Relaxed structures: Sc2As

In Sc2As, every Sc atom was replaced by Ti, Cu or Zr. Each began in the structure of Sc2As, and the atoms and the lattice relaxed within its symmetry.

Sc2As (P4/nmm), relaxed in mBEEF (VASP):
{"group": "P4/nmm", "origin": 2, "cell": {"a": 4.002, "c": 7.478}, "sites": [["As", "2c", 0.25, 0.25, 0.2774], ["Sc", "2a", 0.25, 0.75, 0], ["Sc", "2c", 0.25, 0.25, 0.6466]]}

Sc2As (P4/nmm), relaxed in LDA (CP2K):
{"group": "P4/nmm", "origin": 2, "cell": {"a": 3.891, "c": 7.363}, "sites": [["As", "2c", 0.25, 0.25, 0.2766], ["Sc", "2a", 0.25, 0.75, 0], ["Sc", "2c", 0.25, 0.25, 0.6449]]}

Ti2As (P4/nmm), relaxed in r2SCAN (our DFT code):
{"group": "P4/nmm", "origin": 2, "cell": {"a": 3.645, "c": 7.162}, "sites": [["As", "2c", 0.25, 0.25, 0.2703], ["Ti", "2a", 0.25, 0.75, 0], ["Ti", "2c", 0.25, 0.25, 0.6348]]}

Ti2As (P4/nmm), relaxed in PBEsol (our DFT code):
{"group": "P4/nmm", "origin": 2, "cell": {"a": 3.608, "c": 7.12}, "sites": [["As", "2c", 0.25, 0.25, 0.2702], ["Ti", "2a", 0.25, 0.75, 0], ["Ti", "2c", 0.25, 0.25, 0.6348]]}

Ti2As (P4/nmm), relaxed in optB86b-vdW (VASP):
{"group": "P4/nmm", "origin": 2, "cell": {"a": 3.634, "c": 7.174}, "sites": [["As", "2c", 0.25, 0.25, 0.2708], ["Ti", "2a", 0.25, 0.75, 0], ["Ti", "2c", 0.25, 0.25, 0.6348]]}

Ti2As (P4/nmm), relaxed in mBEEF (VASP):
{"group": "P4/nmm", "origin": 2, "cell": {"a": 3.633, "c": 7.138}, "sites": [["As", "2c", 0.25, 0.25, 0.2697], ["Ti", "2a", 0.25, 0.75, 0], ["Ti", "2c", 0.25, 0.25, 0.634]]}

Ti2As (P4/nmm), relaxed in r2SCAN+rVV10 (our DFT code):
{"group": "P4/nmm", "origin": 2, "cell": {"a": 3.634, "c": 7.148}, "sites": [["As", "2c", 0.25, 0.25, 0.2704], ["Ti", "2a", 0.25, 0.75, 0], ["Ti", "2c", 0.25, 0.25, 0.6347]]}

Ti2As (P4/nmm), relaxed in HSE06 (our DFT code):
{"group": "P4/nmm", "origin": 2, "cell": {"a": 3.635, "c": 7.115}, "sites": [["As", "2c", 0.25, 0.25, 0.2688], ["Ti", "2a", 0.25, 0.75, 0], ["Ti", "2c", 0.25, 0.25, 0.6329]]}

Ti2As (P4/nmm), relaxed in LDA (CP2K):
{"group": "P4/nmm", "origin": 2, "cell": {"a": 3.571, "c": 7.076}, "sites": [["As", "2c", 0.25, 0.25, 0.2706], ["Ti", "2a", 0.25, 0.75, 0], ["Ti", "2c", 0.25, 0.25, 0.6343]]}

Cu2As (P4/nmm), relaxed in optB86b-vdW (VASP):
{"group": "P4/nmm", "origin": 2, "cell": {"a": 3.798, "c": 5.903}, "sites": [["As", "2c", 0.25, 0.25, 0.2905], ["Cu", "2a", 0.25, 0.75, 0], ["Cu", "2c", 0.25, 0.25, 0.703]]}

Cu2As (P4/nmm), relaxed in mBEEF (VASP):
{"group": "P4/nmm", "origin": 2, "cell": {"a": 3.737, "c": 5.841}, "sites": [["As", "2c", 0.25, 0.25, 0.2862], ["Cu", "2a", 0.25, 0.75, 0], ["Cu", "2c", 0.25, 0.25, 0.6971]]}

Cu2As (P4/nmm), relaxed in HSE06 (our DFT code):
{"group": "P4/nmm", "origin": 2, "cell": {"a": 3.786, "c": 5.962}, "sites": [["As", "2c", 0.25, 0.25, 0.2815], ["Cu", "2a", 0.25, 0.75, 0], ["Cu", "2c", 0.25, 0.25, 0.6905]]}

Cu2As (P4/nmm), relaxed in LDA (CP2K):
{"group": "P4/nmm", "origin": 2, "cell": {"a": 3.735, "c": 5.799}, "sites": [["As", "2c", 0.25, 0.25, 0.2914], ["Cu", "2a", 0.25, 0.75, 0], ["Cu", "2c", 0.25, 0.25, 0.7042]]}

Zr2As (P4/nmm), relaxed in r2SCAN (our DFT code):
{"group": "P4/nmm", "origin": 2, "cell": {"a": 3.921, "c": 7.737}, "sites": [["As", "2c", 0.25, 0.25, 0.271], ["Zr", "2a", 0.25, 0.75, 0], ["Zr", "2c", 0.25, 0.25, 0.633]]}

Zr2As (P4/nmm), relaxed in PBEsol (our DFT code):
{"group": "P4/nmm", "origin": 2, "cell": {"a": 3.882, "c": 7.655}, "sites": [["As", "2c", 0.25, 0.25, 0.2712], ["Zr", "2a", 0.25, 0.75, 0], ["Zr", "2c", 0.25, 0.25, 0.6339]]}

Zr2As (P4/nmm), relaxed in optB86b-vdW (VASP):
{"group": "P4/nmm", "origin": 2, "cell": {"a": 3.911, "c": 7.71}, "sites": [["As", "2c", 0.25, 0.25, 0.2716], ["Zr", "2a", 0.25, 0.75, 0], ["Zr", "2c", 0.25, 0.25, 0.6338]]}

Zr2As (P4/nmm), relaxed in mBEEF (VASP):
{"group": "P4/nmm", "origin": 2, "cell": {"a": 3.903, "c": 7.68}, "sites": [["As", "2c", 0.25, 0.25, 0.2711], ["Zr", "2a", 0.25, 0.75, 0], ["Zr", "2c", 0.25, 0.25, 0.6331]]}

Zr2As (P4/nmm), relaxed in r2SCAN+rVV10 (our DFT code):
{"group": "P4/nmm", "origin": 2, "cell": {"a": 3.909, "c": 7.717}, "sites": [["As", "2c", 0.25, 0.25, 0.271], ["Zr", "2a", 0.25, 0.75, 0], ["Zr", "2c", 0.25, 0.25, 0.633]]}

Zr2As (P4/nmm), relaxed in HSE06 (our DFT code):
{"group": "P4/nmm", "origin": 2, "cell": {"a": 3.909, "c": 7.681}, "sites": [["As", "2c", 0.25, 0.25, 0.2702], ["Zr", "2a", 0.25, 0.75, 0], ["Zr", "2c", 0.25, 0.25, 0.6327]]}

Zr2As (P4/nmm), relaxed in LDA (CP2K):
{"group": "P4/nmm", "origin": 2, "cell": {"a": 3.85, "c": 7.607}, "sites": [["As", "2c", 0.25, 0.25, 0.2717], ["Zr", "2a", 0.25, 0.75, 0], ["Zr", "2c", 0.25, 0.25, 0.6339]]}

Ti2As (P4/nmm), held on the lattice of Sc2As, relaxed in r2SCAN (our DFT code):
{"group": "P4/nmm", "origin": 2, "cell": {"a": 3.988, "c": 7.473}, "sites": [["As", "2c", 0.25, 0.25, 0.2674], ["Ti", "2a", 0.25, 0.75, 0], ["Ti", "2c", 0.25, 0.25, 0.6429]]}

Ti2As (P4/nmm), held on the lattice of Sc2As, relaxed in PBEsol (our DFT code):
{"group": "P4/nmm", "origin": 2, "cell": {"a": 3.941, "c": 7.422}, "sites": [["As", "2c", 0.25, 0.25, 0.2661], ["Ti", "2a", 0.25, 0.75, 0], ["Ti", "2c", 0.25, 0.25, 0.6434]]}

Ti2As (P4/nmm), held on the lattice of Sc2As, relaxed in optB86b-vdW (VASP):
{"group": "P4/nmm", "origin": 2, "cell": {"a": 3.966, "c": 7.468}, "sites": [["As", "2c", 0.25, 0.25, 0.2675], ["Ti", "2a", 0.25, 0.75, 0], ["Ti", "2c", 0.25, 0.25, 0.6436]]}

Ti2As (P4/nmm), held on the lattice of Sc2As, relaxed in mBEEF (VASP):
{"group": "P4/nmm", "origin": 2, "cell": {"a": 4.002, "c": 7.479}, "sites": [["As", "2c", 0.25, 0.25, 0.2648], ["Ti", "2a", 0.25, 0.75, 0], ["Ti", "2c", 0.25, 0.25, 0.6398]]}

Ti2As (P4/nmm), held on the lattice of Sc2As, relaxed in r2SCAN+rVV10 (our DFT code):
{"group": "P4/nmm", "origin": 2, "cell": {"a": 3.973, "c": 7.456}, "sites": [["As", "2c", 0.25, 0.25, 0.2675], ["Ti", "2a", 0.25, 0.75, 0], ["Ti", "2c", 0.25, 0.25, 0.6424]]}

Ti2As (P4/nmm), held on the lattice of Sc2As, relaxed in HSE06 (our DFT code):
{"group": "P4/nmm", "origin": 2, "cell": {"a": 3.989, "c": 7.455}, "sites": [["As", "2c", 0.25, 0.25, 0.2677], ["Ti", "2a", 0.25, 0.75, 0], ["Ti", "2c", 0.25, 0.25, 0.6389]]}

Ti2As (P4/nmm), held on the lattice of Sc2As, relaxed in LDA (CP2K):
{"group": "P4/nmm", "origin": 2, "cell": {"a": 3.891, "c": 7.364}, "sites": [["As", "2c", 0.25, 0.25, 0.267], ["Ti", "2a", 0.25, 0.75, 0], ["Ti", "2c", 0.25, 0.25, 0.6418]]}
